Crystal record: CrRh (Cmmm)

The starting structure is a calculated one from the Alexandria database (agm002145519).

Method
r2SCAN: meta-GGA DFT (our DFT code), gave the structure
HSE06: hybrid DFT (our DFT code), at the r2SCAN geometry
PBEsol: plane-wave DFT (our DFT code), relaxed for itself
MACE-MPA-0: machine-learned potential, relaxed for itself

Computing times, on virtual CPUs of a shared AMD EPYC server
Method | k-points | One run
r2SCAN (our DFT code) | 8×8×13 | 37 s on 1 CPU
r2SCAN (VASP) | 8×8×13 | not given
PBEsol (our DFT code) | 8×8×13 | 26 s on 1 CPU
mBEEF (VASP) | 8×8×13 | not given
r2SCAN+rVV10 (our DFT code) | 8×8×13 | 48 s on 1 CPU
HSE06 (our DFT code) | 8×8×12 | 49 s on 4 CPUs
MACE-MPA-0 | n/a | under 1 s on 1 CPU
One run is the wall time to compute the 4-atom cell from scratch, at fixed geometry with those k-points, plus any analysis of its bands, orbitals and charges, which differs between methods.

The properties listed below are for a state with no moment on Cr. Bulk CrRh was computed without spin, since parallel spins gain little or nothing in it. At its relaxed geometry under PBEsol, an antiparallel start keeps its moments and ends about 5 meV per magnetic atom lower, which may be the k-mesh's error, so whether it is magnetic is left open. The Fermi velocity is from interpolated bands, which at times puts it 10 to 20% too low. HSE06 tends to make a metal's bands too wide and its moments too large, so a GGA is often nearer to measurement. The density of states is a broadened average over interpolated bands, and can be 20% or more from the value at the Fermi level itself.

Structure
{"space_group": "Cmmm (No. 65)", "abc_angstrom": [5.717, 6.621, 2.67], "angles": [90, 90, 90], "sites": [["Cr", "4g", 0.1892, 0, 0], ["Rh", "4j", 0, 0.2951, 0.5]]}

Properties
Property | r2SCAN | HSE06 | PBEsol | MACE-MPA-0
Formation energy (eV/atom) | 0.080 | n/a | −0.066 | −0.087
Volume per atom (Å³) | 12.63 | n/a | 12.46 | 13.09
Bulk modulus (GPa) | n/a | n/a | 282 | 205
Density of states at E_F (states/eV per atom) | 0.98 | 0.69 | 1.02 | n/a
Shear modulus (GPa) | n/a | n/a | 81 | 111
Debye temperature from elasticity (K) | n/a | n/a | 405 | 472
Highest phonon at Γ (cm⁻¹) | n/a | n/a | 323 | 251
Mean Fermi velocity (10⁵ m/s) | 2.9 | 3.9 | 2.7 | n/a

It has no band gap in r2SCAN, and the states at the Fermi level are mainly Cr d and Rh d. It has none in HSE06 either.

Stability
At 0 K, PBEsol finds no imaginary vibration at the zone centre. In r2SCAN it is unstable against its elements.